Computed properties of Mn2Rh3Au3 (P-4m2)

Mn2Rh3Au3 was derived from Mn2Co3Au3 (P-4m2; itself made from Ni3Fe by substitution) by replacing Co by Rh.

How was it computed?
Structure relaxed by PBEsol in the program VASP. Relaxed separately: the machine-learned potential MACE-MPA-0.

Computing times, on virtual CPUs of a shared server
Method | k-points | One run
PBEsol (VASP) | 9×9×5 | 3.6 min on 4 CPUs
MACE-MPA-0 | n/a | under 1 s on 1 CPU
One run is the wall time to compute the 8-atom cell from scratch, at fixed geometry with those k-points, plus any analysis of its bands, orbitals and charges, which differs between methods.

The density of states is a broadened average over interpolated bands, and can be 20% or more from the value at the Fermi level itself. The formation energy's elemental references include antiferromagnetic fcc Mn. The spins were started parallel, and another order may lie lower.

Where are the atoms?
The crystal is tetragonal (P-4m2). Its primitive cell in extended XYZ format, in Å:
8
Lattice="3.886 0 0 0 3.886 0 0 0 7.7839" pbc="T T T"
Mn 0 0 0
Mn 0 0 3.892
Rh 1.943 1.943 0
Rh 1.943 0 1.866
Rh 0 1.943 5.918
Au 0 1.943 1.908
Au 1.943 1.943 3.892
Au 1.943 0 5.876

What does the calculation predict?
Formation energy (eV/atom): PBEsol gives −0.023, MACE-MPA-0 gives −0.075
Spin moment per atom (μB): PBEsol gives 0.95
Volume per atom (Å³): PBEsol gives 14.69, MACE-MPA-0 gives 15.62
Bulk modulus (GPa): MACE-MPA-0 gives 161
Density of states at E_F (states/eV per atom): PBEsol gives 1.01

It has no band gap in PBEsol, and the states at the Fermi level are mainly Rh d.

What is known of its stability?
At 0 K, MACE-MPA-0 finds no imaginary vibration in a supercell of 32 atoms.